Relaxed structures: In3AlP2As2

In In3AlP2As2, every P atom was replaced by N or Sb. Each began in the structure of In3AlP2As2, and the atoms and the lattice relaxed within its symmetry.

In3AlP2As2 (C2), relaxed in LDA (SIESTA):
{"group": "C2", "cell": {"a": 13.034, "b": 5.846, "c": 5.845, "beta": 116.44}, "sites": [["Al", "2a", 0, 0.0123, 0], ["As", "4c", 0.1197, 0.763, 0.3569], ["In", "2b", 0, 0.4887, 0.5], ["In", "4c", 0.25, 0.9988, 0.7607], ["P", "4c", 0.1198, 0.2377, 0.8824]]}

In3AlN2As2 (C2), relaxed in r2SCAN (VASP):
{"group": "C2", "cell": {"a": 11.63, "b": 5.512, "c": 5.374, "beta": 115.21}, "sites": [["Al", "2a", 0, 0.0775, 0], ["As", "4c", 0.1183, 0.7693, 0.3502], ["In", "2b", 0, 0.4336, 0.5], ["In", "4c", 0.2478, 0.9894, 0.8138], ["N", "4c", 0.1141, 0.2357, 0.8871]]}

In3AlN2As2 (C2), relaxed in PBEsol (VASP):
{"group": "C2", "cell": {"a": 11.578, "b": 5.508, "c": 5.372, "beta": 115.45}, "sites": [["Al", "2a", 0, 0.0798, 0], ["As", "4c", 0.1179, 0.7682, 0.3496], ["In", "2b", 0, 0.4326, 0.5], ["In", "4c", 0.2473, 0.989, 0.8143], ["N", "4c", 0.1148, 0.2366, 0.8864]]}

In3AlN2As2 (C2), relaxed in LDA (SIESTA):
{"group": "C2", "cell": {"a": 11.537, "b": 5.465, "c": 5.342, "beta": 115.44}, "sites": [["Al", "2a", 0, 0.0791, 0], ["As", "4c", 0.1179, 0.7685, 0.3499], ["In", "2b", 0, 0.4329, 0.5], ["In", "4c", 0.2477, 0.9893, 0.8143], ["N", "4c", 0.1148, 0.2363, 0.8863]]}

In3AlSb2As2 (C2), relaxed in PBEsol (VASP):
{"group": "C2", "cell": {"a": 13.796, "b": 6.214, "c": 6.206, "beta": 116.34}, "sites": [["Al", "2a", 0, 0.0263, 0], ["As", "4c", 0.1204, 0.2393, 0.8813], ["In", "2b", 0, 0.4773, 0.5], ["In", "4c", 0.2499, 0.9974, 0.772], ["Sb", "4c", 0.1204, 0.7615, 0.3589]]}

In3AlSb2As2 (C2), relaxed in LDA (SIESTA):
{"group": "C2", "cell": {"a": 13.719, "b": 6.175, "c": 6.168, "beta": 116.36}, "sites": [["Al", "2a", 0, 0.0253, 0], ["As", "4c", 0.1203, 0.2393, 0.8813], ["In", "2b", 0, 0.4779, 0.5], ["In", "4c", 0.2499, 0.9976, 0.7716], ["Sb", "4c", 0.1205, 0.7614, 0.3591]]}
